Relaxed structures: CaCoSi

Films of CaCoSi with (100) faces were cut to different thicknesses. Each has the bulk's composition, and bare surfaces. The in-plane lattice was held at the bulk's, and all atoms relaxed.

The (100) surface of CaCoSi (P4/nmm), 5.8 Å film, relaxed in r2SCAN:
9
Lattice="3.8646 0 0 0 7.6823 0 0 0 16.8636" pbc="T T F"
Ca 1.932 1.924 6.147
Si 1.932 6.679 6.54
Co 0 7.659 6.982
Co 1.932 0.298 8.432
Si 0 1.681 8.432
Ca 0 5.125 8.432
Co 0 7.659 9.882
Si 1.932 6.679 10.324
Ca 1.932 1.924 10.717

The (100) surface of CaCoSi (P4/nmm), 5.8 Å film, relaxed in PBEsol:
9
Lattice="3.8612 0 0 0 7.2927 0 0 0 16.8636" pbc="T T F"
Ca 1.931 1.929 6.177
Si 1.931 6.27 6.526
Co 0 7.256 6.961
Co 1.931 0.261 8.432
Si 0 1.633 8.432
Ca 0 4.814 8.432
Co 0 7.256 9.903
Si 1.931 6.27 10.338
Ca 1.931 1.929 10.687

The (100) surface of CaCoSi (P4/nmm), 5.8 Å film, relaxed in r2SCAN+rVV10:
9
Lattice="3.8644 0 0 0 7.5059 0 0 0 16.8636" pbc="T T F"
Ca 1.932 1.93 6.152
Si 1.932 6.498 6.531
Co 0 7.474 6.979
Co 1.932 0.277 8.432
Si 0 1.663 8.432
Ca 0 4.973 8.432
Co 0 7.474 9.884
Si 1.932 6.498 10.333
Ca 1.932 1.93 10.712

The (100) surface of CaCoSi (P4/nmm), 9.7 Å film, relaxed in r2SCAN:
15
Lattice="3.8646 0 0 0 7.6823 0 0 0 20.7271" pbc="T T F"
Ca 1.932 1.953 6.187
Si 1.932 6.694 6.355
Co 0 7.642 6.7
Ca 0 5.32 8.287
Co 1.932 0.075 8.457
Si 0 1.254 8.466
Co 0 0.053 10.364
Ca 1.932 2.497 10.364
Si 1.932 6.566 10.364
Co 1.932 0.075 12.27
Si 0 1.254 12.261
Ca 0 5.32 12.44
Co 0 7.642 14.027
Si 1.932 6.694 14.372
Ca 1.932 1.953 14.541

The (100) surface of CaCoSi (P4/nmm), 9.7 Å film, relaxed in PBEsol:
15
Lattice="3.8612 0 0 0 7.2927 0 0 0 20.7271" pbc="T T F"
Ca 1.931 1.93 6.182
Si 1.931 6.286 6.367
Co 0 7.251 6.711
Ca 0 4.971 8.28
Co 1.931 0.077 8.465
Si 0 1.269 8.471
Co 0 0.043 10.364
Ca 1.931 2.437 10.364
Si 1.931 6.156 10.364
Co 1.931 0.077 12.262
Si 0 1.269 12.256
Ca 0 4.971 12.447
Co 0 7.251 14.016
Si 1.931 6.286 14.36
Ca 1.931 1.93 14.545

The (100) surface of CaCoSi (P4/nmm), 9.7 Å film, relaxed in r2SCAN+rVV10:
15
Lattice="3.8644 0 0 0 7.5059 0 0 0 20.7271" pbc="T T F"
Ca 1.932 1.949 6.174
Si 1.932 6.509 6.357
Co 0 7.462 6.704
Ca 0 5.157 8.284
Co 1.932 0.075 8.459
Si 0 1.26 8.463
Co 0 0.053 10.364
Ca 1.932 2.467 10.364
Si 1.932 6.385 10.364
Co 1.932 0.075 12.268
Si 0 1.26 12.264
Ca 0 5.157 12.443
Co 0 7.462 14.023
Si 1.932 6.509 14.37
Ca 1.932 1.949 14.553

The (100) surface of CaCoSi (P4/nmm), 13.5 Å film, relaxed in r2SCAN:
21
Lattice="3.8646 0 0 0 7.6823 0 0 0 24.5907" pbc="T T F"
Ca 1.932 1.966 6.182
Si 1.932 6.707 6.338
Co 0 7.651 6.677
Ca 0 5.303 8.255
Co 1.932 0.063 8.452
Si 0 1.235 8.461
Si 1.932 6.536 10.339
Co 0 0.021 10.358
Ca 1.932 2.45 10.374
Co 1.932 0.002 12.295
Si 0 1.155 12.295
Ca 0 5.339 12.295
Co 0 0.021 14.232
Ca 1.932 2.45 14.217
Si 1.932 6.536 14.252
Co 1.932 0.063 16.139
Si 0 1.235 16.13
Ca 0 5.303 16.336
Co 0 7.651 17.913
Si 1.932 6.707 18.253
Ca 1.932 1.966 18.408

The (100) surface of CaCoSi (P4/nmm), 13.5 Å film, relaxed in PBEsol:
21
Lattice="3.8612 0 0 0 7.2927 0 0 0 24.5907" pbc="T T F"
Ca 1.931 1.933 6.173
Si 1.931 6.293 6.361
Co 0 7.257 6.696
Ca 0 4.948 8.259
Co 1.931 0.07 8.461
Si 0 1.261 8.465
Si 1.931 6.132 10.336
Co 0 0.021 10.357
Ca 1.931 2.39 10.379
Co 1.931 0 12.295
Si 0 1.165 12.295
Ca 0 5.015 12.295
Co 0 0.021 14.234
Ca 1.931 2.39 14.212
Si 1.931 6.132 14.254
Co 1.931 0.07 16.13
Si 0 1.261 16.126
Ca 0 4.948 16.332
Co 0 7.257 17.895
Si 1.931 6.293 18.23
Ca 1.931 1.933 18.417

The (100) surface of CaCoSi (P4/nmm), 13.5 Å film, relaxed in r2SCAN+rVV10:
21
Lattice="3.8644 0 0 0 7.5059 0 0 0 24.5907" pbc="T T F"
Ca 1.932 1.957 6.17
Si 1.932 6.517 6.348
Co 0 7.469 6.685
Ca 0 5.135 8.259
Co 1.932 0.066 8.455
Si 0 1.247 8.458
Si 1.932 6.356 10.337
Co 0 0.023 10.356
Ca 1.932 2.423 10.376
Co 1.932 0.002 12.295
Si 0 1.158 12.295
Ca 0 5.193 12.295
Co 0 0.023 14.235
Ca 1.932 2.423 14.215
Si 1.932 6.356 14.253
Co 1.932 0.066 16.136
Si 0 1.247 16.133
Ca 0 5.135 16.332
Co 0 7.469 17.905
Si 1.932 6.517 18.243
Ca 1.932 1.957 18.421

The (100) surface of CaCoSi (P4/nmm), 17.4 Å film, relaxed in r2SCAN:
27
Lattice="3.8646 0 0 0 7.6823 0 0 0 28.4543" pbc="T T F"
Ca 1.932 1.943 6.172
Si 1.932 6.694 6.337
Co 0 7.635 6.677
Ca 0 5.3 8.265
Co 1.932 0.063 8.444
Si 0 1.235 8.449
Si 1.932 6.551 10.337
Co 0 0.031 10.359
Ca 1.932 2.436 10.365
Co 1.932 0.008 12.295
Si 0 1.166 12.297
Ca 0 5.319 12.274
Co 0 0.009 14.227
Ca 1.932 2.426 14.227
Si 1.932 6.523 14.227
Co 1.932 0.008 16.159
Si 0 1.166 16.157
Ca 0 5.319 16.18
Co 0 0.031 18.095
Ca 1.932 2.436 18.089
Si 1.932 6.551 18.117
Co 1.932 0.063 20.01
Si 0 1.235 20.005
Ca 0 5.3 20.189
Co 0 7.635 21.777
Si 1.932 6.694 22.117
Ca 1.932 1.943 22.283

The (100) surface of CaCoSi (P4/nmm), 17.4 Å film, relaxed in PBEsol:
27
Lattice="3.8612 0 0 0 7.2927 0 0 0 28.4543" pbc="T T F"
Ca 1.931 1.916 6.169
Si 1.931 6.284 6.357
Co 0 7.245 6.693
Ca 0 4.949 8.267
Co 1.931 0.068 8.456
Si 0 1.257 8.456
Si 1.931 6.142 10.337
Co 0 0.028 10.36
Ca 1.931 2.378 10.371
Co 1.931 0.006 12.295
Si 0 1.18 12.296
Ca 0 4.99 12.281
Co 0 0.01 14.227
Ca 1.931 2.359 14.227
Si 1.931 6.118 14.227
Co 1.931 0.006 16.159
Si 0 1.18 16.158
Ca 0 4.99 16.174
Co 0 0.028 18.094
Ca 1.931 2.378 18.083
Si 1.931 6.142 18.117
Co 1.931 0.068 19.998
Si 0 1.257 19.998
Ca 0 4.949 20.188
Co 0 7.245 21.761
Si 1.931 6.284 22.098
Ca 1.931 1.916 22.286

The (100) surface of CaCoSi (P4/nmm), 17.4 Å film, relaxed in r2SCAN+rVV10:
27
Lattice="3.8644 0 0 0 7.5059 0 0 0 28.4543" pbc="T T F"
Ca 1.932 1.938 6.162
Si 1.932 6.507 6.345
Co 0 7.455 6.684
Ca 0 5.134 8.267
Co 1.932 0.064 8.448
Si 0 1.246 8.447
Si 1.932 6.369 10.337
Co 0 0.032 10.357
Ca 1.932 2.41 10.368
Co 1.932 0.008 12.295
Si 0 1.171 12.296
Ca 0 5.17 12.277
Co 0 0.009 14.227
Ca 1.932 2.397 14.227
Si 1.932 6.341 14.227
Co 1.932 0.008 16.16
Si 0 1.171 16.158
Ca 0 5.17 16.177
Co 0 0.032 18.097
Ca 1.932 2.41 18.087
Si 1.932 6.369 18.118
Co 1.932 0.064 20.007
Si 0 1.246 20.007
Ca 0 5.134 20.187
Co 0 7.455 21.77
Si 1.932 6.507 22.11
Ca 1.932 1.938 22.292
